Relaxed structures: RbHgBr3

Films of RbHgBr3 with (001) faces were cut to different thicknesses. Each has the bulk's composition, and bare surfaces. Indices refer to the conventional cell of the ordered crystal (C2/m). The in-plane lattice was held at the bulk's, and all atoms relaxed.

RbHgBr3 (C2/m), relaxed in PBEsol (VASP):
{"group": "C2/m", "cell": {"a": 13.646, "b": 10.361, "c": 5.102, "beta": 90.16}, "sites": [["Br", "4i", 0.104, 0.5, 0.2556], ["Br", "8j", 0.1378, 0.2043, 0.7381], ["Hg", "4g", 0, 0.3108, 0], ["Rb", "4i", 0.2223, 0, 0.2338]]}

RbHgBr3 (C2/m), relaxed in r2SCAN (VASP):
{"group": "C2/m", "cell": {"a": 13.915, "b": 10.537, "c": 5.074, "beta": 90.74}, "sites": [["Br", "4i", 0.1048, 0.5, 0.2532], ["Br", "8j", 0.1349, 0.2045, 0.736], ["Hg", "4g", 0, 0.3104, 0], ["Rb", "4i", 0.2222, 0, 0.2363]]}

The (001) surface of RbHgBr3 (C2/m), 5.1 Å film, relaxed in HSE06 (VASP):
10
Lattice="8.8355 -0.0993 0 -2.4664 8.4849 0 0 0 15.6723" pbc="T T F"
Br 4.138 3.469 6.22
Br -0.084 2.98 6.453
Br 3.476 7.667 6.453
Rb 0.247 6.424 7.145
Hg 2.036 2.65 7.836
Hg 4.362 5.713 7.836
Rb 6.151 1.94 8.528
Br 2.923 0.697 9.219
Br 6.482 5.383 9.219
Br 2.26 4.895 9.452

The (001) surface of RbHgBr3 (C2/m), 5.1 Å film, relaxed in PBEsol (VASP):
10
Lattice="8.5668 -0.0022 0 -2.3007 8.2521 0 0 0 15.6723" pbc="T T F"
Br 4.083 3.404 6.228
Br -0.111 2.898 6.433
Br 3.445 7.579 6.433
Rb 0.298 6.278 7.077
Hg 1.995 2.597 7.836
Hg 4.299 5.631 7.836
Rb 5.996 1.95 8.595
Br 2.85 0.649 9.24
Br 6.405 5.331 9.24
Br 2.211 4.825 9.444

The (001) surface of RbHgBr3 (C2/m), 5.1 Å film, relaxed in r2SCAN (VASP):
10
Lattice="8.7264 -0.0115 0 -2.3525 8.4033 0 0 0 15.6723" pbc="T T F"
Br 4.152 3.463 6.222
Br -0.095 2.957 6.443
Br 3.5 7.69 6.443
Rb 0.291 6.395 7.07
Hg 2.033 2.647 7.836
Hg 4.37 5.723 7.836
Rb 6.111 1.975 8.602
Br 2.903 0.68 9.23
Br 6.498 5.413 9.23
Br 2.251 4.907 9.45

The (001) surface of RbHgBr3 (C2/m), 10.2 Å film, relaxed in HSE06 (VASP):
20
Lattice="8.8355 -0.0993 0 -2.4664 8.4849 0 0 0 20.7735" pbc="T T F"
Br -0.157 2.937 6.399
Br 4.2 3.422 6.36
Br 3.498 7.749 6.399
Rb 0.195 6.463 6.722
Hg 1.966 2.648 7.791
Hg 4.346 5.781 7.791
Rb 6.247 1.867 8.814
Br 2.798 0.578 9.063
Br 6.563 5.536 9.063
Br 2.047 5.057 9.187
Br 4.366 3.295 11.587
Br -0.15 2.817 11.711
Br 3.615 7.774 11.711
Rb 0.166 6.486 11.96
Hg 2.067 2.571 12.982
Hg 4.447 5.705 12.982
Rb 6.217 1.889 14.051
Br 2.915 0.603 14.374
Br 2.213 4.931 14.414
Br 6.57 5.415 14.374

The (001) surface of RbHgBr3 (C2/m), 10.2 Å film, relaxed in PBEsol (VASP):
20
Lattice="8.5668 -0.0022 0 -2.3007 8.2521 0 0 0 20.7735" pbc="T T F"
Br -0.144 2.866 6.452
Br 4.15 3.353 6.468
Br 3.466 7.62 6.452
Rb 0.237 6.325 6.792
Hg 1.934 2.599 7.91
Hg 4.281 5.689 7.91
Rb 6.152 1.832 8.856
Br 2.769 0.544 9.191
Br 6.485 5.436 9.191
Br 2 4.986 9.285
Br 4.308 3.232 11.488
Br -0.177 2.782 11.583
Br 3.539 7.674 11.583
Rb 0.157 6.386 11.917
Hg 2.027 2.529 12.863
Hg 4.374 5.619 12.863
Rb 6.071 1.893 13.982
Br 2.842 0.598 14.322
Br 2.159 4.865 14.306
Br 6.453 5.352 14.322

The (001) surface of RbHgBr3 (C2/m), 10.2 Å film, relaxed in r2SCAN (VASP):
20
Lattice="8.7264 -0.0115 0 -2.3525 8.4033 0 0 0 20.7735" pbc="T T F"
Br -0.125 2.941 6.481
Br 4.201 3.426 6.51
Br 3.507 7.723 6.481
Rb 0.211 6.456 6.782
Hg 1.957 2.655 7.961
Hg 4.341 5.794 7.961
Rb 6.27 1.854 8.853
Br 2.784 0.56 9.207
Br 6.581 5.56 9.207
Br 2.01 5.09 9.306
Br 4.407 3.269 11.468
Br -0.165 2.799 11.566
Br 3.633 7.799 11.566
Rb 0.147 6.505 11.92
Hg 2.076 2.565 12.812
Hg 4.46 5.704 12.812
Rb 6.205 1.903 13.992
Br 2.91 0.636 14.293
Br 2.216 4.933 14.264
Br 6.541 5.418 14.293

The (001) surface of RbHgBr3 (C2/m), 15.3 Å film, relaxed in HSE06 (VASP):
30
Lattice="8.8355 -0.0993 0 -2.4664 8.4849 0 0 0 25.8748" pbc="T T F"
Br -0.144 2.912 6.342
Br 4.231 3.398 6.288
Br 3.525 7.743 6.342
Rb 0.245 6.425 6.652
Hg 1.992 2.627 7.708
Hg 4.373 5.762 7.708
Rb 6.263 1.855 8.815
Br 2.84 0.561 8.982
Br 6.59 5.5 8.982
Br 2.104 5.013 9.132
Br -0.182 2.809 11.623
Br 3.614 7.807 11.623
Br 4.386 3.28 11.681
Rb 0.09 6.543 11.702
Hg 2.014 2.591 12.937
Hg 4.413 5.75 12.937
Rb 6.337 1.798 14.173
Br 2.042 5.061 14.194
Br 2.813 0.534 14.252
Br 6.61 5.532 14.252
Br 4.323 3.328 16.743
Br -0.163 2.842 16.893
Br 3.588 7.78 16.893
Rb 0.165 6.486 17.06
Hg 2.055 2.58 18.166
Hg 4.435 5.714 18.166
Rb 6.183 1.916 19.222
Br 2.902 0.598 19.533
Br 6.572 5.429 19.533
Br 2.196 4.943 19.587

The (001) surface of RbHgBr3 (C2/m), 15.3 Å film, relaxed in PBEsol (VASP):
30
Lattice="8.5668 -0.0022 0 -2.3007 8.2521 0 0 0 25.8748" pbc="T T F"
Br -0.143 2.832 6.449
Br 4.172 3.336 6.43
Br 3.499 7.628 6.449
Rb 0.297 6.279 6.787
Hg 1.957 2.579 7.871
Hg 4.307 5.673 7.871
Rb 6.14 1.841 8.898
Br 2.822 0.533 9.152
Br 6.509 5.389 9.152
Br 2.068 4.934 9.291
Br -0.177 2.777 11.573
Br 3.544 7.675 11.573
Br 4.328 3.217 11.672
Rb 0.089 6.437 11.764
Hg 1.981 2.55 12.937
Hg 4.341 5.657 12.937
Rb 6.233 1.77 14.111
Br 1.994 4.99 14.203
Br 2.779 0.532 14.302
Br 6.499 5.431 14.302
Br 4.254 3.274 16.583
Br -0.187 2.819 16.723
Br 3.501 7.674 16.723
Rb 0.183 6.366 16.977
Hg 2.015 2.534 18.004
Hg 4.365 5.628 18.004
Rb 6.025 1.928 19.088
Br 2.823 0.58 19.426
Br 2.151 4.871 19.445
Br 6.465 5.375 19.426

The (001) surface of RbHgBr3 (C2/m), 15.3 Å film, relaxed in r2SCAN (VASP):
30
Lattice="8.7264 -0.0115 0 -2.3525 8.4033 0 0 0 25.8748" pbc="T T F"
Br -0.166 2.932 6.503
Br 4.183 3.439 6.491
Br 3.505 7.765 6.503
Rb 0.239 6.435 6.795
Hg 1.939 2.661 7.942
Hg 4.331 5.81 7.942
Rb 6.204 1.904 8.931
Br 2.81 0.585 9.196
Br 6.564 5.528 9.196
Br 2.043 5.065 9.331
Br -0.162 2.803 11.568
Br 3.631 7.796 11.568
Br 4.404 3.272 11.693
Rb 0.06 6.571 11.772
Hg 2.014 2.592 12.937
Hg 4.418 5.757 12.937
Rb 6.371 1.777 14.103
Br 2.027 5.077 14.182
Br 2.801 0.552 14.307
Br 6.593 5.546 14.307
Br 4.389 3.283 16.544
Br -0.133 2.82 16.679
Br 3.621 7.763 16.679
Rb 0.227 6.444 16.944
Hg 2.1 2.539 17.933
Hg 4.492 5.687 17.933
Rb 6.192 1.913 19.08
Br 2.926 0.583 19.372
Br 2.248 4.909 19.384
Br 6.597 5.417 19.372

The (001) surface of RbHgBr3 (C2/m), 20.4 Å film, relaxed in HSE06 (VASP):
40
Lattice="8.8355 -0.0993 0 -2.4664 8.4849 0 0 0 30.9761" pbc="T T F"
Br -0.142 2.918 6.387
Br 4.231 3.398 6.357
Br 3.519 7.74 6.387
Rb 0.232 6.436 6.703
Hg 1.985 2.631 7.765
Hg 4.367 5.768 7.765
Rb 6.271 1.849 8.846
Br 2.824 0.563 9.039
Br 6.585 5.514 9.039
Br 2.089 5.025 9.176
Br -0.182 2.789 11.591
Br 3.633 7.813 11.591
Br 4.41 3.262 11.655
Rb 0.096 6.538 11.695
Hg 2.022 2.581 12.881
Hg 4.426 5.746 12.881
Br 2.839 0.538 14.209
Rb 6.336 1.799 14.163
Br 2.072 5.037 14.153
Br 6.613 5.506 14.209
Br -0.17 2.824 16.767
Br 4.37 3.293 16.823
Rb 0.106 6.531 16.813
Br 3.603 7.792 16.767
Hg 2.016 2.585 18.095
Hg 4.42 5.75 18.095
Rb 6.346 1.792 19.281
Br 2.032 5.068 19.321
Br 2.809 0.517 19.385
Br 6.624 5.541 19.385
Br 4.353 3.305 21.8
Br -0.143 2.816 21.938
Br 3.618 7.767 21.938
Rb 0.171 6.482 22.13
Hg 2.075 2.562 23.211
Hg 4.457 5.7 23.211
Rb 6.211 1.894 24.273
Br 2.923 0.591 24.589
Br 2.211 4.933 24.619
Br 6.584 5.412 24.589

The (001) surface of RbHgBr3 (C2/m), 20.4 Å film, relaxed in PBEsol (VASP):
40
Lattice="8.5668 -0.0022 0 -2.3007 8.2521 0 0 0 30.9761" pbc="T T F"
Br -0.119 2.82 6.431
Br 4.195 3.318 6.416
Br 3.518 7.608 6.431
Rb 0.31 6.269 6.774
Hg 1.979 2.562 7.855
Hg 4.329 5.656 7.855
Rb 6.167 1.82 8.879
Br 2.838 0.518 9.142
Br 6.529 5.377 9.142
Br 2.086 4.92 9.273
Br -0.173 2.754 11.567
Br 4.352 3.199 11.631
Br 3.567 7.677 11.567
Rb 0.136 6.401 11.763
Hg 2.004 2.532 12.893
Hg 4.365 5.64 12.893
Rb 6.212 1.786 14.141
Br 2.056 4.943 14.208
Br 2.834 0.526 14.262
Br 6.52 5.378 14.262
Br -0.183 2.818 16.714
Br 3.502 7.67 16.714
Br 4.281 3.253 16.768
Rb 0.124 6.41 16.835
Hg 1.971 2.556 18.084
Hg 4.332 5.665 18.084
Rb 6.2 1.795 19.213
Br 1.984 4.998 19.346
Br 2.77 0.519 19.409
Br 6.509 5.443 19.409
Br 4.25 3.277 21.704
Br -0.193 2.82 21.834
Br 3.498 7.679 21.834
Rb 0.169 6.376 22.097
Hg 2.007 2.541 23.121
Hg 4.357 5.635 23.121
Rb 6.026 1.928 24.202
Br 2.818 0.589 24.545
Br 6.455 5.377 24.545
Br 2.141 4.879 24.56

The (001) surface of RbHgBr3 (C2/m), 20.4 Å film, relaxed in r2SCAN (VASP):
40
Lattice="8.7264 -0.0115 0 -2.3525 8.4033 0 0 0 30.9761" pbc="T T F"
Br -0.112 2.891 6.463
Br 4.241 3.396 6.455
Br 3.559 7.724 6.463
Rb 0.279 6.404 6.76
Hg 1.994 2.624 7.901
Hg 4.381 5.767 7.901
Rb 6.265 1.858 8.901
Br 2.853 0.548 9.162
Br 6.612 5.496 9.162
Br 2.085 5.033 9.289
Br -0.168 2.785 11.575
Br 4.417 3.261 11.646
Br 3.646 7.807 11.575
Rb 0.107 6.535 11.769
Hg 2.03 2.584 12.895
Hg 4.429 5.743 12.895
Rb 6.318 1.818 14.164
Br 2.08 5.037 14.197
Br 2.854 0.562 14.272
Br 6.598 5.491 14.272
Br -0.153 2.846 16.704
Br 3.591 7.776 16.704
Br 4.365 3.301 16.779
Rb 0.127 6.52 16.812
Hg 2.016 2.595 18.081
Hg 4.415 5.753 18.081
Rb 6.339 1.802 19.208
Br 2.028 5.076 19.33
Br 2.799 0.531 19.401
Br 6.614 5.553 19.401
Br 4.36 3.305 21.687
Br -0.166 2.841 21.814
Br 3.592 7.79 21.814
Rb 0.18 6.48 22.075
Hg 2.065 2.571 23.075
Hg 4.451 5.713 23.075
Rb 6.166 1.933 24.216
Br 2.886 0.614 24.513
Br 2.205 4.942 24.521
Br 6.557 5.447 24.513
